Relaxed structures: GaAl3Sb4

In GaAl3Sb4, every Al atom was replaced by B or In. Each began in the structure of GaAl3Sb4, and the atoms and the lattice relaxed within its symmetry.

GaAl3Sb4 (Amm2), relaxed in PBEsol (VASP):
{"group": "Amm2", "cell": {"a": 4.358, "b": 8.708, "c": 12.295}, "sites": [["Al", "2b", 0.5, 0, 0.5], ["Al", "4d", 0, 0.2497, 0.75], ["Ga", "2b", 0.5, 0, 0.0001], ["Sb", "2a", 0, 0, 0.1243], ["Sb", "2a", 0, 0, 0.6249], ["Sb", "4e", 0.5, 0.2491, 0.8754]]}

GaAl3Sb4 (Amm2), relaxed in rev-vdW-DF2 (CP2K):
{"group": "Amm2", "cell": {"a": 4.413, "b": 8.813, "c": 12.443}, "sites": [["Al", "2b", 0.5, 0, 0.4972], ["Al", "4d", 0, 0.2469, 0.7499], ["Ga", "2b", 0.5, 0, 0.0038], ["Sb", "2a", 0, 0, 0.1279], ["Sb", "2a", 0, 0, 0.6221], ["Sb", "4e", 0.5, 0.2476, 0.8747]]}

GaB3Sb4 (Amm2), relaxed in PBEsol (VASP):
{"group": "Amm2", "cell": {"a": 3.837, "b": 7.742, "c": 10.982}, "sites": [["B", "2b", 0.5, 0, 0.4987], ["B", "4d", 0, 0.2488, 0.2504], ["Ga", "2b", 0.5, 0, 0.998], ["Sb", "2a", 0, 0, 0.1426], ["Sb", "2a", 0, 0, 0.6246], ["Sb", "4e", 0.5, 0.2341, 0.3676]]}

GaB3Sb4 (Amm2), relaxed in r2SCAN (VASP):
{"group": "Amm2", "cell": {"a": 3.864, "b": 7.78, "c": 11.027}, "sites": [["B", "2b", 0.5, 0, 0.4984], ["B", "4d", 0, 0.2478, 0.2506], ["Ga", "2b", 0.5, 0, 0.9986], ["Sb", "2a", 0, 0, 0.1416], ["Sb", "2a", 0, 0, 0.6243], ["Sb", "4e", 0.5, 0.2348, 0.3679]]}

GaB3Sb4 (Amm2), relaxed in rev-vdW-DF2 (CP2K):
{"group": "Amm2", "cell": {"a": 3.905, "b": 7.845, "c": 11.156}, "sites": [["B", "2b", 0.5, 0, 0.4954], ["B", "4d", 0, 0.2496, 0.2503], ["Ga", "2b", 0.5, 0, 0.0026], ["Sb", "2a", 0, 0, 0.1444], ["Sb", "2a", 0, 0, 0.6218], ["Sb", "4e", 0.5, 0.2373, 0.3675]]}

GaIn3Sb4 (Amm2), relaxed in rev-vdW-DF2 (CP2K):
{"group": "Amm2", "cell": {"a": 4.63, "b": 9.261, "c": 13.079}, "sites": [["Ga", "2b", 0.5, 0, 0.0036], ["In", "2b", 0.5, 0, 0.4963], ["In", "4d", 0, 0.2485, 0.7499], ["Sb", "2a", 0, 0, 0.1193], ["Sb", "2a", 0, 0, 0.6225], ["Sb", "4e", 0.5, 0.2387, 0.8793]]}
